Relaxed structures: CaSnO3

In CaSnO3, one Ca atom in 8 was replaced by K, Sc or Sr. All runs used one cell of 40 atoms, in which the atoms and the lattice relaxed.

K substituting for Ca in CaSnO3 (Pm-3m), 1 in 8, relaxed in PBE (Quantum ESPRESSO):
{"group": "Pm-3m", "cell": {"a": 8.145}, "sites": [["Ca", "1b", 0.5, 0.5, 0.5], ["Ca", "3c", 0, 0.5, 0.5], ["Ca", "3d", 0, 0, 0.5], ["K", "1a", 0, 0, 0], ["O", "12i", 0, 0.2614, 0.2614], ["O", "12j", 0.2532, 0.2532, 0.5], ["Sn", "8g", 0.2502, 0.2502, 0.2502]]}

Sc substituting for Ca in CaSnO3 (Pm-3m), 1 in 8, spin-polarized, relaxed in PBE (Quantum ESPRESSO):
{"group": "Pm-3m", "cell": {"a": 8.146}, "sites": [["Ca", "1b", 0.5, 0.5, 0.5], ["Ca", "3c", 0, 0.5, 0.5], ["Ca", "3d", 0, 0, 0.5], ["O", "12i", 0, 0.244, 0.244], ["O", "12j", 0.2482, 0.2482, 0.5], ["Sc", "1a", 0, 0, 0], ["Sn", "8g", 0.2494, 0.2494, 0.2494]]}

Sr substituting for Ca in CaSnO3 (Pm-3m), 1 in 8, relaxed in PBE (Quantum ESPRESSO):
{"group": "Pm-3m", "cell": {"a": 8.138}, "sites": [["Ca", "1b", 0.5, 0.5, 0.5], ["Ca", "3c", 0, 0.5, 0.5], ["Ca", "3d", 0, 0, 0.5], ["O", "12i", 0, 0.2518, 0.2518], ["O", "12j", 0.2505, 0.2505, 0.5], ["Sn", "8g", 0.2505, 0.2505, 0.2505], ["Sr", "1a", 0, 0, 0]]}
